YbAuAg4 (F-43m)

This crystal was built from YbPdCu4 (F-43m) by replacing Cu by Ag, then replacing Pd by Au.

Method
We optimised the atoms and lattice with plane-wave r2SCAN in our DFT code, keeping the symmetry. For comparison we relaxed it with the hybrid HSE06 (our DFT code) and PBEsol (our DFT code).

Computing times, on virtual CPUs of a shared Intel Xeon server
Method | k-points | One run
r2SCAN (our DFT code) | 9×9×9 | 2 min on 4 CPUs
r2SCAN (VASP) | 9×9×9 | not given
PBEsol (our DFT code) | 9×9×9 | 2.2 min on 1 CPU
MS0 (VASP) | 9×9×9 | not given
r2SCAN+rVV10 (our DFT code) | 9×9×9 | 1.9 min on 6 CPUs
HSE06 (our DFT code) | 7×7×7 | 3.2 min on 16 CPUs
HISS (our DFT code) | 7×7×7 | 4.6 min on 16 CPUs
One run is the wall time to compute the 6-atom cell from scratch, at fixed geometry with those k-points, plus any analysis of its bands, orbitals and charges, which differs between methods.

A machine-learned potential finds that this structure, once disturbed, distorts and gains at least 9 meV per atom. HSE06 tends to make a metal's bands too wide and its moments too large, so a GGA is often nearer to measurement. The density of states is a broadened average over interpolated bands, and can be 20% or more from the value at the Fermi level itself. A review of the runs doubts the density of states from PBEsol (our DFT code), r2SCAN (our DFT code) and r2SCAN+rVV10 (our DFT code), as the average over energy may be centred away from the program's own Fermi level. A review of the runs doubts the density of states from PBEsol (our DFT code), r2SCAN (our DFT code) and r2SCAN+rVV10 (our DFT code), as the k-mesh, or the interpolation on it, may be too coarse.

Structure
The crystal is cubic (F-43m). Its primitive cell in JSON:
{"lattice_angstrom": [[0.0, 3.8764, 3.8764], [3.8764, 0.0, 3.8764], [3.8764, 3.8764, 0.0]], "species": ["Ag", "Ag", "Ag", "Ag", "Au", "Yb"], "fractional": [[0.3753, 0.8741, 0.3753], [0.3753, 0.3753, 0.8741], [0.3753, 0.3753, 0.3753], [0.8741, 0.3753, 0.3753], [0.75, 0.75, 0.75], [0.0, 0.0, 0.0]]}

Properties
Method | Formation energy (eV/atom) | Volume per atom (Å³) | Bulk modulus (GPa) | Density of states at E_F (states/eV per atom)
r2SCAN | −0.236 | 19.42 | n/a | 0.99
HSE06 | −0.199 | 20.24 | n/a | 0.33
PBEsol | −0.220 | 18.77 | 98 | 1.15

It has no band gap in r2SCAN. It has none in HSE06 or HISS either. In VASP, r2SCAN gives a formation energy of −0.317 eV/atom and a density of states at E_F of 0.35 states/eV per atom. With 12×12×12 k-points in place of 9×9×9, r2SCAN gives a density of states at E_F of 1.07 states/eV per atom.

Stability
At 0 K, r2SCAN finds no imaginary vibration at the zone centre, though the machine-learned potential PET-OMat-S finds a vibration that is very soft or unstable.